MnCo4Ge2 (R-3m)

MnCo4Ge2 was modelled from FeCo4Ge2 (R-3m) by replacing Fe by Mn.

How was it computed?
We optimised the atoms and lattice with plane-wave PBEsol in VASP, keeping the symmetry. We then ran the hybrid HSE06 (our DFT code) on the result. For comparison we relaxed it with the machine-learned potential PET-OMat-S.

Computing times, on virtual CPUs of a shared AMD EPYC server
Method | k-points | One run
PBEsol (VASP) | 11×11×11 | not given
MS-B86bl (VASP) | 11×11×11 | not given
r2SCAN (our DFT code) | 11×11×11 | 90 s on 1 CPU
HSE06 (our DFT code) | 9×9×9 | 57 s on 16 CPUs
PET-OMat-S | n/a | under 1 s on 1 CPU
PBEsol+DMFT (w2dynamics) | 12×12×12 | not given
One run is the wall time to compute the 7-atom cell from scratch, at fixed geometry with those k-points, plus any analysis of its bands, orbitals and charges, which differs between methods. DMFT's k-points and times are for primitive cells, which can have fewer atoms, and one run covers its bands and all the iterations of its loop.

The formation energy's elemental references include antiferromagnetic fcc Mn. HSE06 tends to make a metal's bands too wide and its moments too large, so a GGA is often nearer to measurement. The spins were started parallel, and another order may lie lower.

Where are the atoms?
The crystal is trigonal (R-3m). Its primitive cell in JSON:
{"lattice_angstrom": [[3.8983, 0.0, 0.0], [-1.9492, -3.3761, 0.0], [0.0, 2.2507, -6.3466]], "species": ["Mn", "Co", "Co", "Co", "Co", "Ge", "Ge"], "fractional": [[0.0, 0.0, 0.0], [0.8746, 0.7491, 0.6237], [0.1254, 0.2509, 0.3763], [0.6239, 0.2478, 0.8718], [0.3761, 0.7522, 0.1282], [0.7525, 0.505, 0.2575], [0.2475, 0.495, 0.7425]]}

What is known of its stability?
At 0 K, r2SCAN in our DFT code finds it unstable, with imaginary vibration at the zone centre (down to 194i cm⁻¹).

What does the calculation predict?
Property | PBEsol | HSE06 | PET-OMat-S
Formation energy (eV/atom) | −0.126 | n/a | −0.100
Spin moment per atom (μB) | 0.59 | 1.37 | n/a
Volume per atom (Å³) | 11.93 | n/a | 12.48
Bulk modulus (GPa) | n/a | n/a | 170

It has no band gap in PBEsol, and the states at the Fermi level are mainly Co d. It has none in HSE06 either. Dynamical mean-field theory (PBEsol+DMFT in w2dynamics; U = 7.3 eV and J = 0.88 eV on Co d; U = 6 eV and J = 0.76 eV on Mn d) describes the paramagnet at 600 K. Such results depend on U and J. The paramagnet is a metal whose carriers scatter off the localised d electrons of Mn, so no mass enhancement is given. It has unscreened d moments of up to 3.1 μB.